Relaxed structures: Sc6PTe3Se2

In Sc6PTe3Se2, one Sc atom in 18 (site 2 of 2) was replaced by Y or Mo. All runs used one cell of 36 atoms, in which the atoms and the lattice relaxed.

Sc6PTe3Se2 (C2/m), relaxed in r2SCAN:
{"group": "C2/m", "cell": {"a": 6.878, "b": 11.929, "c": 7.002, "beta": 109.07}, "sites": [["P", "2a", 0, 0, 0], ["Sc", "4i", 0.2373, 0, 0.7871], ["Sc", "8j", 0.2239, 0.1546, 0.2093], ["Se", "4g", 0, 0.3342, 0], ["Te", "2d", 0, 0.5, 0.5], ["Te", "4h", 0, 0.172, 0.5]]}

Sc6PTe3Se2 (C2/m), relaxed in PBEsol:
{"group": "C2/m", "cell": {"a": 6.769, "b": 11.738, "c": 6.932, "beta": 108.97}, "sites": [["P", "2a", 0, 0, 0], ["Sc", "4i", 0.2411, 0, 0.7867], ["Sc", "8j", 0.2257, 0.1569, 0.2087], ["Se", "4g", 0, 0.3345, 0], ["Te", "2d", 0, 0.5, 0.5], ["Te", "4h", 0, 0.1723, 0.5]]}

Sc6PTe3Se2 (C2/m), relaxed in HSE06:
{"group": "C2/m", "cell": {"a": 6.852, "b": 11.895, "c": 6.968, "beta": 109.07}, "sites": [["P", "2a", 0, 0, 0], ["Sc", "4i", 0.235, 0, 0.7869], ["Sc", "8j", 0.2223, 0.1536, 0.2082], ["Se", "4g", 0, 0.3344, 0], ["Te", "2d", 0, 0.5, 0.5], ["Te", "4h", 0, 0.1731, 0.5]]}

Sc6PTe3Se2 (C2/m), relaxed in HSEsol:
{"group": "C2/m", "cell": {"a": 6.78, "b": 11.767, "c": 6.909, "beta": 109.03}, "sites": [["P", "2a", 0, 0, 0], ["Sc", "4i", 0.2368, 0, 0.7866], ["Sc", "8j", 0.2234, 0.1546, 0.2085], ["Se", "4g", 0, 0.3345, 0], ["Te", "2d", 0, 0.5, 0.5], ["Te", "4h", 0, 0.1731, 0.5]]}

Y substituting for Sc (site 2 of 2) in Sc6PTe3Se2 (C2/m), 1 in 18, relaxed in r2SCAN:
36
Lattice="-1.1531 -5.9824 -6.6414 -1.1592 5.984 -6.6417 9.2005 -0.0045 -6.6468" pbc="T T T"
Sc 6.968 -4.149 -14.694
Sc 3.527 -1.85 -14.679
Sc -0.176 0.012 -14.681
Sc 6.695 0.018 -14.717
Sc 3.528 1.845 -14.663
Sc 6.957 4.101 -14.695
Se 1.144 -1.989 -13.282
Se 8.014 -1.939 -13.34
P 4.589 -0.003 -13.288
Se 1.198 1.982 -13.304
Sc 5.65 -1.848 -11.91
Sc 2.474 -0.008 -11.873
Sc 5.654 1.845 -11.898
Te 3.45 -5.983 -9.965
Te -0.006 -3.931 -9.962
Te 3.447 -2.058 -9.966
Te 6.896 -0.01 -9.978
Te 3.443 2.053 -9.965
Te 6.889 3.924 -9.976
Te 6.819 -3.924 -9.943
Te 0.021 -0.066 -9.921
Te 0.032 3.984 -9.914
Sc 4.422 -0.002 -8.059
Sc 1.257 -1.862 -8.014
Sc 1.235 1.841 -8.031
P 9.178 -0.035 -6.672
Se 5.743 1.983 -6.652
Se 5.747 -1.989 -6.646
P 2.304 0.002 -6.64
Se -1.159 1.98 -6.648
Sc 3.369 -1.844 -5.258
Sc -0.1 4.12 -5.265
Y -0.06 -4.076 -5.184
Sc 0.178 0.002 -5.237
Sc 7.059 -0.014 -5.25
Sc 3.362 1.847 -5.25

Y substituting for Sc (site 2 of 2) in Sc6PTe3Se2 (C2/m), 1 in 18, relaxed in PBEsol:
36
Lattice="-1.1342 -5.8863 -6.5791 -1.1408 5.8871 -6.5787 9.0537 -0.0054 -6.5845" pbc="T T T"
Sc 6.846 -4.057 -14.551
Sc 6.615 0.025 -14.588
Sc 6.835 4.005 -14.556
Sc 3.457 -1.848 -14.538
Sc -0.142 0.018 -14.537
Sc 3.456 1.843 -14.52
Se 1.125 -1.955 -13.158
Se 7.885 -1.905 -13.222
P 4.517 -0.003 -13.165
Se 1.179 1.947 -13.169
Sc 5.576 -1.845 -11.806
Sc 2.407 -0.009 -11.76
Sc 5.578 1.842 -11.792
Te 3.395 -5.886 -9.87
Te -0.004 -3.866 -9.869
Te 6.699 -3.856 -9.853
Te 3.393 -2.029 -9.873
Te 6.785 -0.011 -9.884
Te 3.389 2.023 -9.872
Te 6.78 3.856 -9.881
Te 0.026 -0.073 -9.825
Te 0.039 3.927 -9.816
Sc 4.379 -0.002 -7.985
Sc 1.199 1.837 -7.954
Sc 1.224 -1.867 -7.931
Se 5.656 -1.954 -6.585
P 2.266 0 -6.578
P 9.031 -0.038 -6.612
Se -1.139 1.943 -6.585
Se 5.652 1.946 -6.59
Sc 3.33 -1.841 -5.211
Sc 0.144 -0.002 -5.187
Sc 6.922 -0.014 -5.198
Sc 3.322 1.843 -5.206
Sc -0.084 4.029 -5.218
Y -0.053 -3.993 -5.133

Y substituting for Sc (site 2 of 2) in Sc6PTe3Se2 (C2/m), 1 in 18, relaxed in HSE06:
36
Lattice="-1.1481 -5.9632 -6.61 -1.1573 5.965 -6.61 9.1624 -0.0071 -6.6134" pbc="T T T"
Sc 6.946 -4.146 -14.611
Sc 3.52 -1.833 -14.602
Sc -0.19 0.014 -14.606
Sc 6.649 0.017 -14.648
Sc 3.52 1.824 -14.584
Sc 6.932 4.092 -14.616
Se 7.979 -1.929 -13.279
Se 1.138 -1.983 -13.22
P 4.569 -0.006 -13.222
Se 1.193 1.974 -13.241
Sc 5.62 -1.832 -11.859
Sc 2.476 -0.008 -11.815
Sc 5.62 1.825 -11.846
Te 3.435 -5.966 -9.917
Te -0.008 -3.907 -9.913
Te 6.787 -3.899 -9.897
Te 3.432 -2.066 -9.919
Te 0.018 -0.07 -9.875
Te 6.868 -0.012 -9.927
Te 3.426 2.059 -9.917
Te 6.859 3.897 -9.929
Te 0.034 3.962 -9.861
Sc 1.258 -1.847 -7.969
Sc 4.386 -0.004 -8.021
Sc 1.235 1.819 -7.988
Se 5.723 -1.982 -6.613
P 2.293 0.001 -6.609
P 9.14 -0.036 -6.637
Se -1.155 1.969 -6.616
Se 5.717 1.973 -6.619
Y -0.063 -4.065 -5.163
Sc 3.345 -1.826 -5.241
Sc 0.192 -0.001 -5.212
Sc 7.041 -0.015 -5.223
Sc 3.338 1.826 -5.23
Sc -0.108 4.117 -5.249

Y substituting for Sc (site 2 of 2) in Sc6PTe3Se2 (C2/m), 1 in 18, relaxed in HSEsol:
36
Lattice="-1.1359 -5.899 -6.555 -1.1445 5.9 -6.5543 9.0663 -0.007 -6.5586" pbc="T T T"
Sc 6.867 -4.089 -14.491
Sc 3.476 -1.826 -14.482
Sc -0.172 0.016 -14.484
Sc 6.592 0.02 -14.532
Sc 3.476 1.817 -14.464
Sc 6.853 4.033 -14.498
Se 7.895 -1.907 -13.171
Se 1.126 -1.962 -13.109
P 4.521 -0.006 -13.113
Se 1.182 1.951 -13.127
Sc 5.57 -1.824 -11.76
Sc 2.436 -0.008 -11.715
Sc 5.569 1.818 -11.747
Te 3.399 -5.901 -9.834
Te -0.007 -3.864 -9.831
Te 6.712 -3.855 -9.816
Te 3.397 -2.045 -9.836
Te 0.02 -0.072 -9.791
Te 6.796 -0.011 -9.845
Te 3.391 2.037 -9.834
Te 0.037 3.922 -9.776
Te 6.788 3.853 -9.845
Sc 4.355 -0.005 -7.956
Sc 1.239 -1.843 -7.902
Sc 1.214 1.811 -7.924
Se 5.663 -1.96 -6.559
P 2.269 0 -6.553
P 9.043 -0.038 -6.584
Se -1.142 1.947 -6.56
Se 5.657 1.951 -6.564
Sc 3.318 -1.82 -5.195
Sc 0.176 -0.002 -5.166
Sc 6.955 -0.015 -5.177
Sc 3.311 1.819 -5.185
Sc -0.099 4.061 -5.202
Y -0.059 -4.015 -5.118

Mo substituting for Sc (site 2 of 2) in Sc6PTe3Se2 (C2/m), 1 in 18, relaxed in r2SCAN (doubtful: the result may have an error that comes from the set-up or the analysis):
36
Lattice="-1.1601 -5.9619 -6.5681 -1.1603 5.9536 -6.5607 9.1673 -0.0043 -6.5585" pbc="T T T"
Sc 3.545 1.833 -14.558
Sc 3.512 -1.848 -14.493
Sc 6.708 0.002 -14.544
Sc 6.932 4.073 -14.535
Sc 7.016 -4.102 -14.401
Sc -0.236 0.07 -14.425
P 4.579 0.002 -13.15
Se 4.585 -3.987 -13.105
Se 1.116 -1.965 -13.121
Se 1.163 1.965 -13.079
P 7.936 5.863 -13.087
Se 7.981 -1.987 -13.043
Sc 5.629 1.833 -11.77
Sc 5.605 -1.807 -11.716
Sc 2.488 0.001 -11.715
Te -0.018 -3.922 -9.852
Te 7.024 -3.929 -9.946
Te -0.066 0.126 -9.946
Te 3.385 -2.066 -9.814
Te 6.871 0.039 -9.808
Te 3.441 2.059 -9.833
Te -0.022 3.903 -9.841
Te 6.877 3.878 -9.818
Sc 4.401 -0.001 -7.96
Sc 1.208 1.844 -7.949
Sc 1.137 -1.96 -7.848
Se 5.728 -1.977 -6.574
P 2.26 -0.028 -6.579
Se -1.149 1.987 -6.552
Mo -0.105 -4.186 -5.566
Sc 3.351 -1.852 -5.19
Sc 0.144 -0.007 -5.162
Sc 3.344 1.833 -5.213
Sc 6.981 -0.019 -5.084
Sc -0.067 4.102 -5.114
Te 4.543 0 -3.257

Mo substituting for Sc (site 2 of 2) in Sc6PTe3Se2 (C2/m), 1 in 18, relaxed in PBEsol (doubtful: the result may have an error that comes from the set-up or the analysis):
36
Lattice="-1.1419 -5.8612 -6.4949 -1.1449 5.8596 -6.4931 9.0276 -0.0034 -6.4869" pbc="T T T"
Sc 6.635 -0.011 -14.375
Sc 3.47 1.829 -14.398
Sc 6.823 4.015 -14.356
Sc 6.885 -4.001 -14.254
Sc 3.445 -1.842 -14.332
Sc -0.205 0.047 -14.305
Se 4.518 -3.921 -12.96
Se 1.101 -1.921 -12.983
P 4.507 0.004 -13.007
Se 1.128 1.928 -12.953
P 7.835 5.8 -12.958
Se 7.856 -1.955 -12.875
Sc 5.516 -1.8 -11.574
Sc 2.422 0.001 -11.585
Sc 5.552 1.834 -11.646
Te 6.941 -3.857 -9.828
Te -0.069 0.141 -9.836
Te -0.058 3.774 -9.792
Te -0.016 -3.847 -9.739
Te 3.316 -2.035 -9.701
Te 6.767 0.046 -9.705
Te 3.384 2.035 -9.733
Te 6.774 3.812 -9.716
Sc 4.356 0.004 -7.881
Sc 1.183 1.846 -7.851
Sc 1.101 -1.932 -7.76
Se 5.643 -1.937 -6.506
P 2.228 -0.024 -6.507
Se -1.134 1.956 -6.483
Mo -0.089 -4.087 -5.447
Sc 3.305 1.832 -5.162
Sc 3.317 -1.845 -5.142
Sc 0.123 0.007 -5.1
Sc -0.056 4.029 -5.083
Sc 6.877 -0.011 -5.036
Te 4.468 -0.006 -3.224

Mo substituting for Sc (site 2 of 2) in Sc6PTe3Se2 (C2/m), 1 in 18, relaxed in HSE06 (doubtful: the result may have an error that comes from the set-up or the analysis):
36
Lattice="-1.1476 -5.941 -6.5279 -1.1618 5.9423 -6.5268 9.1313 -0.0117 -6.5228" pbc="T T T"
Sc 6.651 0.009 -14.463
Sc 3.551 1.804 -14.48
Sc 6.899 4.072 -14.459
Sc 3.524 -1.805 -14.412
Sc -0.24 0.061 -14.353
Sc 7.016 -4.103 -14.299
P 4.563 0.013 -13.082
Se 4.578 -3.974 -13.029
Se 7.936 -1.982 -12.955
Se 1.12 -1.947 -13.048
Se 1.147 1.939 -13.003
P 7.912 5.834 -13.017
Sc 5.591 1.814 -11.712
Sc 5.558 -1.76 -11.65
Sc 2.524 0.007 -11.642
Te 7.014 -3.905 -9.913
Te -0.066 0.143 -9.899
Te -0.009 -3.907 -9.791
Te 3.428 2.079 -9.771
Te -0.05 3.848 -9.826
Te 6.854 3.847 -9.769
Te 3.364 -2.082 -9.745
Te 6.851 0.049 -9.743
Sc 4.37 -0.003 -7.927
Sc 1.212 1.83 -7.896
Sc 1.136 -1.949 -7.783
Se 5.708 -1.967 -6.541
P 2.251 -0.033 -6.547
Se -1.144 1.995 -6.517
Mo -0.11 -4.156 -5.487
Sc 3.321 -1.846 -5.178
Sc 3.318 1.817 -5.207
Sc 0.151 -0.006 -5.141
Sc -0.066 4.104 -5.074
Sc 6.978 -0.024 -5.039
Te 4.519 -0.009 -3.256

Mo substituting for Sc (site 2 of 2) in Sc6PTe3Se2 (C2/m), 1 in 18, relaxed in HSEsol (doubtful: the result may have an error that comes from the set-up or the analysis):
36
Lattice="-1.1344 -5.8774 -6.4682 -1.1507 5.8799 -6.4678 9.0394 -0.0129 -6.4642" pbc="T T T"
Sc 3.485 -1.799 -14.281
Sc 6.601 0.004 -14.33
Sc 3.509 1.797 -14.348
Sc 6.828 4.027 -14.322
Sc 6.936 -4.049 -14.176
Sc -0.224 0.052 -14.236
P 4.519 0.013 -12.963
Se 4.534 -3.933 -12.909
Se 1.112 -1.923 -12.93
Se 1.135 1.916 -12.891
P 7.839 5.782 -12.904
Se 7.854 -1.962 -12.832
Sc 5.542 1.807 -11.605
Sc 5.505 -1.753 -11.539
Sc 2.488 0.006 -11.534
Te 6.947 -3.864 -9.819
Te -0.063 0.144 -9.807
Te -0.061 3.786 -9.756
Te -0.008 -3.864 -9.7
Te 3.325 -2.062 -9.656
Te 6.782 0.049 -9.658
Te 3.393 2.058 -9.685
Te 6.786 3.805 -9.68
Sc 4.335 -0.003 -7.857
Sc 1.198 1.822 -7.823
Sc 1.117 -1.933 -7.714
Se 5.65 -1.946 -6.482
P 2.229 -0.033 -6.486
Se -1.133 1.973 -6.458
Mo -0.1 -4.1 -5.42
Sc 3.288 1.808 -5.157
Sc 3.294 -1.837 -5.13
Sc 0.141 -0.002 -5.09
Sc 6.905 -0.024 -4.998
Sc -0.061 4.054 -5.034
Te 4.472 -0.011 -3.224
